Relaxed structures: MnMoAs2Cl2

Biaxial strain was applied to MnMoAs2Cl2 in the (001) plane. Positive strain is tensile. Indices refer to the conventional cell of the ordered crystal (Cm). The atoms and the rest of the lattice relaxed, so that the only stress is the imposed one.

MnMoAs2Cl2 (Cm), +0.8% biaxial strain in the (001) plane, spin-polarized, relaxed in rev-vdW-DF2 (VASP):
{"group": "Cm", "cell": {"a": 11.745, "b": 3.321, "c": 5.957, "beta": 90.14}, "sites": [["As", "2a", 0.153, 0.5, 0.1717], ["As", "2a", 0.3549, 0.5, 0.3413], ["Cl", "2a", 0.1021, 0, 0.6613], ["Cl", "2a", 0.3844, 0, 0.839], ["Mn", "2a", 0.4982, 0, 0.4313], ["Mo", "2a", 0.0073, 0, 0.0555]]}

MnMoAs2Cl2 (Cm), +1.6% biaxial strain in the (001) plane, spin-polarized, relaxed in rev-vdW-DF2 (VASP):
{"group": "Cm", "cell": {"a": 11.837, "b": 3.347, "c": 5.918, "beta": 90.09}, "sites": [["As", "2a", 0.1515, 0.5, 0.8284], ["As", "2a", 0.3555, 0.5, 0.658], ["Cl", "2a", 0.102, 0, 0.3397], ["Cl", "2a", 0.3866, 0, 0.1635], ["Mn", "2a", 0.497, 0, 0.5664], ["Mo", "2a", 0.0075, 0, 0.9441]]}

MnMoAs2Cl2 (Cm), +2.4% biaxial strain in the (001) plane, spin-polarized, relaxed in rev-vdW-DF2 (VASP):
{"group": "Cm", "cell": {"a": 11.932, "b": 3.373, "c": 5.829, "beta": 92.17}, "sites": [["As", "2a", 0.1501, 0.5, 0.8376], ["As", "2a", 0.3554, 0.5, 0.6463], ["Cl", "2a", 0.1025, 0, 0.3486], ["Cl", "2a", 0.3895, 0, 0.163], ["Mn", "2a", 0.495, 0, 0.5621], ["Mo", "2a", 0.0075, 0, 0.9425]]}

MnMoAs2Cl2 (Cm), +2.4% biaxial strain in the (001) plane, other dimensions held, spin-polarized, relaxed in rev-vdW-DF2 (VASP):
{"group": "Cm", "cell": {"a": 11.933, "b": 3.373, "c": 6.067, "beta": 91.9}, "sites": [["As", "2a", 0.1512, 0.5, 0.1756], ["As", "2a", 0.3581, 0.5, 0.3326], ["Cl", "2a", 0.0976, 0, 0.6656], ["Cl", "2a", 0.3853, 0, 0.8427], ["Mn", "2a", 0.0008, 0.5, 0.4276], ["Mo", "2a", 0.0069, 0, 0.056]]}
